Relaxed structures from a DFT study of Au on In's site in InP (F-43m); neutral

They can include metastable forms, forms that only their symmetry keeps from distorting, and reference structures, such as a clean host or a free molecule. Many lattices were held, and may come from another functional.

A supercell with the defect (1 Au, 31 In and 32 P atoms, net moment 2 μB), relaxed in r2SCAN:
64
Lattice="0 11.8937 0 -11.8937 0 0 0 0 11.8937" pbc="T T T"
In -5.947 0.002 0
Au 0 0.002 0
In -8.949 2.947 0.011
In -5.947 5.95 0
In 0 5.949 0
In -2.944 8.951 0.011
P -10.479 1.416 1.414
P -1.414 10.481 1.414
P -4.453 1.486 1.485
P -7.44 4.455 1.484
P -1.484 4.456 1.485
P -10.409 7.442 1.485
P -4.452 7.443 1.485
P -7.44 10.411 1.485
In -8.949 0.013 2.945
In -11.882 2.947 2.945
In -0.011 8.951 2.945
In -2.944 11.884 2.945
In -5.945 2.972 2.97
In -8.923 5.95 2.97
In -2.97 5.948 2.971
In -5.948 8.925 2.971
P -7.441 1.487 4.453
P -1.484 1.486 4.454
P -10.41 4.455 4.453
P -4.459 4.461 4.46
P -7.434 7.436 4.46
P -1.484 7.443 4.453
P -10.409 10.411 4.454
P -4.453 10.412 4.453
In -5.947 0.003 5.947
In 0 0.002 5.947
In -8.924 2.972 5.949
In -2.97 2.972 5.946
In -5.947 5.949 5.947
In 0 5.95 5.947
In -8.923 8.926 5.946
In -2.97 8.925 5.948
P -10.409 1.486 7.44
P -4.452 1.486 7.442
P -7.434 4.461 7.435
P -1.484 4.455 7.441
P -10.409 7.443 7.441
P -4.459 7.436 7.435
P -7.441 10.412 7.441
P -1.484 10.411 7.44
In -2.944 0.013 8.949
In -0.011 2.947 8.949
In -5.948 2.972 8.924
In -8.923 5.948 8.924
In -2.97 5.95 8.923
In -5.946 8.925 8.924
In -11.883 8.951 8.95
In -8.949 11.884 8.949
P -7.44 1.486 10.41
P -10.409 4.456 10.41
P -4.453 4.455 10.41
P -7.441 7.443 10.41
P -1.484 7.442 10.41
P -4.453 10.411 10.41
P -1.414 1.416 10.48
P -10.479 10.481 10.48
In -2.945 2.947 11.883
In -8.949 8.951 11.883

A supercell with the defect (1 Au, 107 In and 108 P atoms, net moment 2 μB), relaxed in r2SCAN:
216
Lattice="0 17.8406 0 -17.8406 0 0 0 0 17.8406" pbc="T T T"
In -5.938 -0.002 0.002
In -5.93 5.932 0.002
In -8.924 8.917 0.001
In -2.969 8.922 0
In -11.908 11.91 0.002
In -5.95 11.891 0.003
In -0.002 11.902 0.002
In -8.918 14.872 0
In -2.964 14.876 0.043
Au -0.056 17.785 0.056
P -16.42 1.421 1.362
P -1.447 16.393 1.447
P -10.406 1.487 1.484
P -4.442 1.474 1.488
P -13.387 4.454 1.479
P -7.427 4.455 1.485
P -1.479 4.456 1.479
P -16.353 7.435 1.484
P -10.411 7.429 1.485
P -4.456 7.432 1.485
P -13.386 10.413 1.485
P -7.438 10.403 1.487
P -1.488 10.411 1.488
P -16.367 13.398 1.487
P -10.409 13.385 1.485
P -4.47 13.371 1.496
P -13.385 16.361 1.479
P -7.43 16.353 1.488
In -14.915 0.003 2.925
In -17.838 2.926 2.925
In -8.918 0 2.969
In -11.9 2.971 2.966
In -5.935 2.965 2.967
In -14.87 5.941 2.966
In -8.92 5.942 2.969
In -2.969 5.941 2.969
In -11.899 8.92 2.969
In -5.949 8.914 2.973
In 0 8.922 2.969
In -14.876 11.906 2.967
In -8.926 11.892 2.973
In -2.981 11.889 2.98
In -11.9 14.872 2.969
In -5.952 14.86 2.981
In -0.043 14.876 2.965
In -2.964 17.797 2.964
P -13.405 1.48 4.432
P -1.488 1.474 4.442
P -16.36 4.435 4.432
P -16.367 16.353 4.442
P -7.429 1.485 4.456
P -10.41 4.456 4.456
P -4.456 4.457 4.456
P -13.385 7.431 4.456
P -7.436 7.428 4.46
P -1.485 7.432 4.456
P -16.355 10.412 4.456
P -10.413 10.405 4.46
P -4.465 10.398 4.465
P -13.384 13.384 4.456
P -7.442 13.375 4.465
P -1.496 13.371 4.47
P -4.469 16.345 4.47
P -10.409 16.356 4.456
In -0.002 -0.002 5.938
In -14.872 2.969 5.936
In -8.919 2.969 5.941
In -2.967 2.965 5.935
In -11.895 5.946 5.942
In -5.945 5.941 5.945
In -0.002 5.933 5.93
In -14.871 8.921 5.941
In -8.923 8.918 5.946
In -2.973 8.915 5.949
In -11.899 11.895 5.945
In -0.003 11.891 5.95
In -14.876 14.874 5.935
In -8.926 14.867 5.949
In -11.908 17.839 5.93
In -5.95 17.837 5.95
In -5.95 11.89 5.95
In -2.981 14.86 5.952
P -16.355 1.485 7.429
P -10.412 1.483 7.424
P -4.456 1.485 7.429
P -13.383 4.458 7.426
P -7.432 4.455 7.432
P -1.485 4.455 7.427
P -16.358 7.429 7.424
P -10.409 7.432 7.432
P -4.46 7.428 7.436
P -13.385 10.408 7.432
P -7.437 10.404 7.437
P -1.488 10.403 7.438
P -16.355 13.384 7.429
P -10.412 13.381 7.436
P -4.465 13.375 7.442
P -13.386 16.355 7.427
P -7.438 16.353 7.438
P -1.488 16.353 7.43
In -14.868 0.003 8.918
In -8.924 -0.001 8.924
In -2.969 0 8.918
In -17.838 2.972 8.918
In -11.892 2.973 8.914
In -5.941 2.969 8.919
In -14.868 5.948 8.914
In -8.918 5.945 8.918
In -2.969 5.942 8.92
In -11.895 8.923 8.918
In -5.946 8.918 8.922
In -0.001 8.917 8.924
In -14.871 11.899 8.919
In -8.922 11.895 8.923
In -2.973 11.892 8.926
In -11.899 14.871 8.92
In -5.949 14.867 8.926
In 0 14.872 8.918
P -13.378 1.489 10.402
P -7.424 1.483 10.412
P -1.484 1.487 10.406
P -16.352 4.463 10.402
P -10.404 4.459 10.404
P -4.456 4.456 10.41
P -13.381 7.437 10.404
P -7.432 7.432 10.409
P -1.485 7.429 10.411
P -16.358 10.417 10.412
P -10.409 10.408 10.409
P -4.46 10.405 10.413
P -13.385 13.385 10.41
P -7.436 13.381 10.413
P -1.485 13.385 10.409
P -16.353 16.357 10.406
P -10.411 16.356 10.411
P -4.456 16.355 10.409
In -17.833 0.008 11.898
In -11.898 0.005 11.898
In -14.862 2.979 11.888
In -8.914 2.973 11.892
In -2.966 2.971 11.9
In -17.836 5.942 11.898
In -5.942 5.946 11.895
In -11.89 5.951 11.89
In -14.867 8.927 11.892
In -8.918 8.923 11.895
In -2.969 8.92 11.899
In -11.895 11.899 11.895
In -5.945 11.895 11.899
In -0.002 11.91 11.908
In -14.87 14.875 11.9
In -8.92 14.871 11.899
In -2.969 14.872 11.9
In -5.93 17.839 11.908
P -16.344 1.497 13.374
P -10.402 1.489 13.378
P -4.432 1.48 13.405
P -13.375 4.466 13.375
P -7.426 4.458 13.383
P -1.479 4.454 13.387
P -16.352 7.439 13.378
P -10.404 7.437 13.381
P -4.456 7.431 13.385
P -13.383 10.415 13.383
P -7.432 10.408 13.385
P -1.485 10.413 13.386
P -16.36 13.408 13.405
P -10.41 13.385 13.385
P -4.456 13.384 13.384
P -13.387 16.361 13.387
P -7.427 16.355 13.386
P -1.479 16.361 13.385
In -14.884 0.005 14.884
In -8.918 0.003 14.868
In -2.925 0.003 14.915
In -17.835 2.957 14.884
In -11.888 2.979 14.862
In -5.937 2.969 14.871
In -8.914 5.948 14.867
In -2.966 5.941 14.87
In -14.862 5.953 14.862
In -17.838 8.923 14.868
In -11.892 8.927 14.868
In -5.941 8.921 14.871
In -14.871 11.904 14.871
In -8.919 11.899 14.871
In -2.967 11.906 14.876
In -17.838 14.916 14.915
In -11.9 14.875 14.87
In -5.935 14.874 14.876
P -13.374 1.497 16.344
P -16.344 4.467 16.344
P -1.362 1.421 16.42
P -7.429 1.485 16.355
P -4.432 4.435 16.36
P -10.402 4.463 16.352
P -13.378 7.438 16.352
P -7.424 7.429 16.358
P -1.484 7.435 16.353
P -16.355 10.412 16.355
P -10.412 10.417 16.358
P -4.456 10.411 16.355
P -13.405 13.408 16.36
P -7.429 13.384 16.355
P -1.487 13.398 16.367
P -10.406 16.357 16.353
P -4.442 16.353 16.367
P -16.419 16.479 16.42
In -11.898 0.008 17.833
In -2.925 2.926 17.837
In -14.884 2.957 17.836
In -8.918 2.972 17.838
In -17.833 5.943 17.833
In -11.898 5.942 17.836
In -14.868 8.923 17.838
In -14.915 14.916 17.838

A supercell with the defect (1 Au, 31 In and 32 P atoms, net moment 2 μB), relaxed in HSE06 with r2SCAN's correction to the forces for the k-mesh:
64
Lattice="0 11.8446 0 -11.8446 0 0 0 0 11.8446" pbc="T T T"
In -8.904 2.941 0.002
In -0.001 5.924 0.001
In -2.939 8.905 0.015
In -5.921 11.843 0.001
Au -0.007 11.837 0.007
P -10.422 1.423 1.41
P -1.423 10.421 1.423
P -4.434 1.477 1.479
P -7.408 4.436 1.477
P -1.478 4.439 1.478
P -10.368 7.41 1.479
P -4.438 7.407 1.48
P -7.405 10.367 1.478
In -8.911 0.003 2.935
In -11.842 2.934 2.935
In -0.015 8.905 2.939
In -2.939 11.829 2.939
In -5.921 2.957 2.957
In -8.888 5.923 2.957
In -2.962 5.919 2.962
In -5.926 8.883 2.962
P -7.411 1.479 4.431
P -1.479 1.477 4.434
P -10.366 4.434 4.431
P -4.442 4.439 4.442
P -7.405 7.402 4.442
P -1.48 7.407 4.438
P -10.367 10.365 4.434
P -4.438 10.365 4.438
In -5.924 0.002 5.924
In -8.886 2.959 5.921
In -2.957 2.957 5.922
In -11.843 5.921 5.924
In -5.924 5.921 5.923
In -8.888 8.887 5.922
In -2.962 8.883 5.926
In -0.001 11.843 5.921
P -10.364 1.48 7.403
P -4.431 1.479 7.411
P -7.403 4.441 7.403
P -1.477 4.436 7.408
P -10.366 7.414 7.411
P -4.442 7.403 7.405
P -7.408 10.368 7.408
P -1.478 10.366 7.405
In -2.934 0.003 8.911
In -0.002 2.94 8.904
In -5.921 2.959 8.886
In -8.885 5.924 8.885
In -2.958 5.923 8.887
In -11.842 8.91 8.911
In -5.922 8.887 8.888
In -8.904 11.842 8.904
P -1.41 1.423 10.422
P -7.403 1.48 10.364
P -10.364 4.442 10.364
P -4.431 4.434 10.366
P -7.411 7.414 10.366
P -1.479 7.41 10.367
P -10.422 10.435 10.422
P -4.434 10.365 10.367
In -2.935 2.934 11.842
In -5.924 5.921 11.843
In -8.911 8.91 11.842

A supercell with the defect (1 Au, 31 In and 32 P atoms, net moment 2 μB), relaxed in PBEsol with r2SCAN's correction to the forces for the k-mesh:
64
Lattice="0 11.8636 0 -11.8636 0 0 0 0 11.8636" pbc="T T T"
In -5.934 -0.001 0.001
In -8.937 2.927 0.027
In -5.932 5.932 0.004
In -0.001 5.929 0.001
In -2.929 8.934 0.012
P -10.467 1.397 1.413
P -1.386 10.478 1.386
P -4.441 1.483 1.478
P -7.422 4.442 1.479
P -1.479 4.439 1.479
P -10.38 7.422 1.478
P -4.434 7.429 1.475
P -7.424 10.384 1.479
In -8.927 0.019 2.941
In -11.844 2.937 2.941
In -0.012 8.934 2.929
In -2.929 11.852 2.929
In -5.932 2.963 2.966
In -8.9 5.931 2.966
In -2.962 5.932 2.962
In -5.931 8.902 2.962
P -7.419 1.483 4.445
P -1.478 1.483 4.441
P -10.38 4.444 4.445
P -4.445 4.452 4.445
P -7.411 7.418 4.445
P -1.475 7.429 4.434
P -10.38 10.385 4.441
P -4.435 10.388 4.435
In -8.906 2.958 5.941
In -2.966 2.962 5.932
In -5.934 5.93 5.934
In -0.004 5.932 5.932
In -8.901 8.898 5.932
In -2.962 8.902 5.931
In -5.932 11.86 5.932
In -0.001 11.862 5.934
P -10.386 1.477 7.429
P -4.445 1.483 7.419
P -7.416 4.448 7.416
P -1.479 4.442 7.421
P -10.381 7.418 7.419
P -4.445 7.419 7.411
P -7.422 10.384 7.422
P -1.479 10.384 7.424
In -2.94 0.019 8.927
In -0.027 2.926 8.937
In -5.94 2.958 8.906
In -8.906 5.924 8.906
In -2.966 5.931 8.9
In -11.844 8.923 8.927
In -5.932 8.898 8.901
In -8.937 11.837 8.937
P -7.429 1.478 10.386
P -10.386 4.434 10.386
P -4.445 4.445 10.38
P -7.419 7.418 10.381
P -1.479 7.422 10.38
P -4.441 10.385 10.38
P -1.413 1.397 10.467
P -10.466 10.45 10.467
Au -11.848 0.015 11.848
In -2.941 2.937 11.844
In -8.927 8.923 11.845
